Zr4N (Cmmm)

This crystal was modelled from Ti4N (Cmmm) by replacing Ti by Zr.

Method
The geometry is from r2SCAN (our DFT code, 500 eV cutoff) under symmetry constraints. Values from PBEsol (our DFT code) follow a separate relaxation.

Computing times, on virtual CPUs of a shared AMD EPYC server
Method | k-points | One run
r2SCAN (our DFT code) | 7×7×12 | 52 s on 1 CPU
PBEsol (our DFT code) | 7×7×12 | 28 s on 1 CPU
r2SCAN+rVV10 (our DFT code) | 7×7×12 | 29 s on 1 CPU
MS-PBEl (VASP) | 7×7×12 | not given
HSE06 (our DFT code) | 6×6×10 | 44 s on 4 CPUs
HSE12s (our DFT code) | 6×6×10 | 49 s on 4 CPUs
One run is the wall time to compute the 5-atom cell from scratch, at fixed geometry with those k-points, plus any analysis of its bands, orbitals and charges, which differs between methods.

A machine-learned potential finds that this structure, once disturbed, distorts and gains at least 21 meV per atom. The plasma energy is the unscreened one, from the bands' slopes on the Fermi surface, which was sampled on a fine grid of its own, and not on the k-mesh. It is not the plasmon's energy, which is shifted by transitions between bands. Among metals that have been measured, Drude fits to optical data mostly come within 10% of such values for simple and noble metals. They are up to about 40% lower for transition metals and their compounds, and lower still for strongly correlated ones. The mean over directions is a root mean square. The product ρλ of resistivity and mean free path follows from the Fermi surface alone, which was sampled on a fine grid of its own, and not on the k-mesh. It assumes one mean free path λ for all electrons, and gives neither ρ nor λ by itself. The smaller it is, the less resistivity a thin film's or wire's surfaces add. As a guide to real films it is rough: among metals that have been measured, fits to resistivity against thickness match it for some, and are larger for most, at times tenfold. The mean over directions is a harmonic one.

Properties
Formation energy (eV/atom): r2SCAN gives −0.804, PBEsol gives −0.780
Volume per atom (Å³): r2SCAN gives 19.60, PBEsol gives 18.93
Drude plasma energy (mean over directions), in eV: r2SCAN gives 2.67, PBEsol gives 2.86
Resistivity times mean free path, ρλ (mean over directions), in 10⁻¹⁶ Ω m²: r2SCAN gives 23.2, PBEsol gives 19.9

It has no band gap in r2SCAN, and the states at the Fermi level are mainly Zr d. It has none in HSE06 or HSE12s either.

Stability
At 0 K, PBEsol finds it unstable against strain.

Structure
data_Zr4N
_symmetry_space_group_name_H-M 'Cmmm'
_symmetry_Int_Tables_number 65
_cell_length_a 7.588
_cell_length_b 7.791
_cell_length_c 3.316
_cell_angle_alpha 90
_cell_angle_beta 90
_cell_angle_gamma 90
loop_
_atom_site_label
_atom_site_fract_x
_atom_site_fract_y
_atom_site_fract_z
N1 0 0.5 0.5
Zr1 0 0.3023 0
Zr2 0.2045 0 0.5